Relaxed structures: CuInW2O8

Shear strain was applied to CuInW2O8 between [001] and [010]. The strain is the decrease of the right angle between them, in hundredths of a radian. Only the atoms relaxed in the strained cells.

CuInW2O8 (C2/c), +2.25% shear strain between [001] and [010], relaxed in PBEsol (VASP):
{"group": "P-1", "cell": {"a": 4.98, "b": 7.522, "c": 7.527, "alpha": 101.27, "beta": 92.02, "gamma": 90.03}, "sites": [["Cu", "2i", 0.2515, 0.6608, 0.34], ["In", "2i", 0.248, 0.1625, 0.8396], ["O", "2i", 0.0606, 0.1973, 0.0945], ["O", "2i", 0.0611, 0.6923, 0.5885], ["O", "2i", 0.0944, 0.4302, 0.8033], ["O", "2i", 0.1066, 0.9447, 0.312], ["O", "2i", 0.3998, 0.6879, 0.0537], ["O", "2i", 0.4066, 0.1954, 0.5715], ["O", "2i", 0.4366, 0.4112, 0.3089], ["O", "2i", 0.437, 0.906, 0.8023], ["W", "2i", 0.251, 0.6521, 0.8248], ["W", "2i", 0.2533, 0.1714, 0.3455]]}

CuInW2O8 (C2/c), +4.5% shear strain between [001] and [010], relaxed in PBEsol (VASP):
{"group": "P-1", "cell": {"a": 4.981, "b": 7.521, "c": 7.53, "alpha": 78.72, "beta": 86.98, "gamma": 89.03}, "sites": [["Cu", "2i", 0.2531, 0.6611, 0.6595], ["In", "2i", 0.246, 0.1634, 0.1591], ["O", "2i", 0.0592, 0.1972, 0.9051], ["O", "2i", 0.0599, 0.6929, 0.4116], ["O", "2i", 0.095, 0.4309, 0.1974], ["O", "2i", 0.1095, 0.9438, 0.6881], ["O", "2i", 0.4031, 0.6878, 0.947], ["O", "2i", 0.4071, 0.1948, 0.4277], ["O", "2i", 0.4356, 0.4111, 0.6905], ["O", "2i", 0.4359, 0.9061, 0.1979], ["W", "2i", 0.2533, 0.6507, 0.177], ["W", "2i", 0.2554, 0.1693, 0.6556]]}

CuInW2O8 (C2/c), +6.75% shear strain between [001] and [010], relaxed in PBEsol (VASP):
{"group": "P-1", "cell": {"a": 4.982, "b": 7.52, "c": 7.534, "alpha": 78.71, "beta": 85.99, "gamma": 88.03}, "sites": [["Cu", "2i", 0.2546, 0.6614, 0.6589], ["In", "2i", 0.244, 0.1641, 0.1574], ["O", "2i", 0.0576, 0.1971, 0.9047], ["O", "2i", 0.0587, 0.6936, 0.4117], ["O", "2i", 0.0956, 0.4316, 0.198], ["O", "2i", 0.1123, 0.9429, 0.6882], ["O", "2i", 0.4065, 0.6878, 0.9477], ["O", "2i", 0.4075, 0.194, 0.4269], ["O", "2i", 0.4345, 0.4109, 0.69], ["O", "2i", 0.4352, 0.9063, 0.1981], ["W", "2i", 0.2557, 0.649, 0.1788], ["W", "2i", 0.2574, 0.1671, 0.6565]]}
